Relaxed structures: Ge2SSe

Shear strain was applied to Ge2SSe between [100] and [010]. The strain is the decrease of the right angle between them, in hundredths of a radian. Indices refer to the conventional cell of the ordered crystal (P21/m). Only the atoms relaxed in the strained cells.

Ge2SSe (P21/m), +1.5% shear strain between [100] and [010], relaxed in rev-vdW-DF2 (Quantum ESPRESSO):
{"group": "P-1", "cell": {"a": 3.785, "b": 4.358, "c": 10.753, "alpha": 89.17, "beta": 89.99, "gamma": 89.14}, "sites": [["Ge", "2i", 0.248, 0.6112, 0.632], ["Ge", "2i", 0.2488, 0.8637, 0.1143], ["S", "2i", 0.2454, 0.5016, 0.8565], ["Se", "2i", 0.2563, 0.9891, 0.3497]]}

Ge2SSe (P21/m), +3% shear strain between [100] and [010], relaxed in rev-vdW-DF2 (Quantum ESPRESSO):
{"group": "P-1", "cell": {"a": 3.786, "b": 4.358, "c": 10.753, "alpha": 89.17, "beta": 89.98, "gamma": 88.28}, "sites": [["Ge", "2i", 0.2478, 0.6111, 0.632], ["Ge", "2i", 0.2484, 0.8638, 0.1143], ["S", "2i", 0.2407, 0.5015, 0.8564], ["Se", "2i", 0.2615, 0.9893, 0.3496]]}

Ge2SSe (P21/m), +4.5% shear strain between [100] and [010], relaxed in rev-vdW-DF2 (Quantum ESPRESSO):
{"group": "P-1", "cell": {"a": 3.786, "b": 4.359, "c": 10.753, "alpha": 89.17, "beta": 89.97, "gamma": 87.42}, "sites": [["Ge", "2i", 0.2476, 0.6113, 0.6318], ["Ge", "2i", 0.2497, 0.8637, 0.1142], ["S", "2i", 0.2351, 0.5016, 0.8563], ["Se", "2i", 0.2672, 0.9894, 0.3495]]}
